Relaxed structures: Pd2Se3S

The amount of As in Pd2Se3S was varied, by putting it in place of one Se atom (site 2 of 3) in cells of 24 and 12 atoms. In each cell the atoms and the lattice relaxed.

Pd2Se3S (Pc), relaxed in rev-vdW-DF2 (VASP) (doubtful):
{"group": "Pc", "cell": {"a": 5.863, "b": 7.385, "c": 5.77, "beta": 90.31}, "sites": [["Pd", "2a", 0.5065, 0.2569, 0.5009], ["Pd", "2a", 0.9974, 0.2536, 0.9938], ["S", "2a", 0.8823, 0.3384, 0.6139], ["Se", "2a", 0.1149, 0.1611, 0.3918], ["Se", "2a", 0.383, 0.3573, 0.8897], ["Se", "2a", 0.6158, 0.1491, 0.1099]]}

As substituting for Se (site 2 of 3) in Pd2Se3S (Pc), 8.33% As, relaxed in rev-vdW-DF2 (VASP):
24
Lattice="-6.1532 -0.0061 6.1454 6.1646 -0.0006 6.1578 0.0094 6.1236 6.1478" pbc="T T T"
Pd -0.032 1.593 3.099
S -0.663 2.195 5.498
Pd 3.12 1.544 6.137
Pd -3.049 1.58 6.13
Pd -0.028 4.523 6.172
Se -5.495 0.861 6.808
Se 0.67 0.857 6.817
Se 2.384 3.895 6.851
Se -2.366 0.832 8.496
Se 3.791 0.823 8.511
S -0.659 3.923 8.563
Pd -3.035 4.561 9.163
Pd 3.122 4.578 9.21
Pd -0.032 1.582 9.257
Se -3.774 2.222 9.922
Se 2.377 2.232 9.934
Se 0.673 5.251 9.894
Se -2.36 5.277 11.592
Se 3.795 5.283 11.594
S -0.638 2.203 11.655
Pd 0.025 4.532 12.336
As 2.37 3.872 13.02
S -0.638 3.932 14.718
Se 0.69 5.249 16.036

As substituting for Se (site 2 of 3) in Pd2Se3S (Pc), 16.7% As, relaxed in rev-vdW-DF2 (VASP) (doubtful):
12
Lattice="0.003 -0.0137 6.1146 6.1173 0.0081 0.0034 0.0101 6.1745 -0.0146" pbc="T T T"
Pd 0.012 4.566 0.022
Se 0.662 0.874 0.662
As 2.348 3.908 0.7
Se 3.762 0.836 2.331
S 5.46 3.977 2.382
Pd 3.097 4.605 2.996
Pd 6.082 1.605 3.09
Se 0.684 5.279 3.709
Se 2.362 2.251 3.752
Se 3.758 5.312 5.411
S 5.464 2.215 5.467
Pd 3.091 1.586 6.099
